Relaxed structures: Te

Films of Te were cut with (0001) or (10-11) faces. Each has the bulk's composition, and bare surfaces. The in-plane lattice was held at the bulk's, and all atoms relaxed.

The (0001) surface of Te (P3121), 10.0 Å film, relaxed in PBE (GPAW):
5
Lattice="4.4902 0 0 -2.2451 3.8887 0 0 0 20.9711" pbc="T T F"
Te 0.908 3.846 6.921
Te 2.796 2.756 8.554
Te 0.77 1.334 10.486
Te 0.989 3.8 12.417
Te 2.877 2.71 14.05

The (10-11) surface of Te (P3121), 9.5 Å film, relaxed in PBE (GPAW):
9
Lattice="4.4902 0 0 -2.2451 7.1055 0 0 0 19.6399" pbc="T T F"
Te 1.044 3.665 6.707
Te -1.599 5.834 6.786
Te 2.838 1.411 6.878
Te 2.875 0.914 9.688
Te -1.336 5.692 9.82
Te 0.63 3.366 9.952
Te 0.593 2.868 12.762
Te 3.289 0.614 12.933
Te -1.599 5.551 12.854
